AuInSTe (Cc)

AuInSTe was modelled from AgInSTe (Cc) by replacing Ag by Au.

Structure relaxed by HSE06 in our DFT code. Relaxed separately: r2SCAN (our DFT code) and r2SCAN+SOC (our DFT code).

Computing times, on virtual CPUs of a shared AMD EPYC server
Method | k-points | One run
HSE06 (our DFT code) | 3×3×3 | 1.7 min on 1 CPU
r2SCAN (our DFT code) | 4×4×4 | 79 s on 1 CPU
r2SCAN+SOC (our DFT code) | 4×4×4 | 68 s on 2 CPUs
sX-LDA (VASP) | 3×3×3 | not given
One run is the wall time to compute the 8-atom cell from scratch, at fixed geometry with those k-points, plus any analysis of its bands, orbitals and charges, which differs between methods. Semilocal runs correct the energies, forces and stresses of HSE06 (our DFT code) and sX-LDA (VASP) for a coarse k-mesh, and a single run's time leaves them out.

An atom moved by 1.2 Å as the cell relaxed, so its bonds may not be those that it was built with. The cell's proportions changed by 26% as it relaxed. The formation energy's elemental references include the S8 molecule. The HSE06 k-mesh is coarse, which can put its gap about 0.05 eV off.

The crystal is monoclinic (Cc). Its primitive cell in extended XYZ format, in Å:
8
Lattice="4.6344 -4.8132 0.0688 4.6344 4.8132 0.0688 -4.3768 0 5.432" pbc="T T T"
S 4.61 -0.722 1.607
S 2.422 0.722 4.323
Au 5.513 -2.348 0.226
Au 3.324 2.348 2.942
In 2.404 -1.195 2.679
In 0.216 1.195 5.395
Te 2.498 -3.724 3.944
Te 4.686 3.724 1.228

At 0 K, HSE06 finds no imaginary vibration at the zone centre, though PBEsol in our DFT code finds a vibration that is very soft or unstable.

Band gap (eV): HSE06 gives 2.72, r2SCAN gives 2.16, r2SCAN+SOC gives 1.92
Formation energy (eV/atom): HSE06 gives −0.388, r2SCAN gives −0.402, r2SCAN+SOC gives −0.388
Volume per atom (Å³): HSE06 gives 30.65, r2SCAN gives 29.68, r2SCAN+SOC gives 29.56
Harmonic-mean hole mass (m_e): r2SCAN gives 0.95, r2SCAN+SOC gives 0.91

In HSE06 the gap is indirect. PBEsol in our DFT code disagrees on the formation energy, giving −0.247 eV/atom. Local-orbital vdW-DF-C09 in the program SIESTA has no result, as it relaxes the crystal to another structure.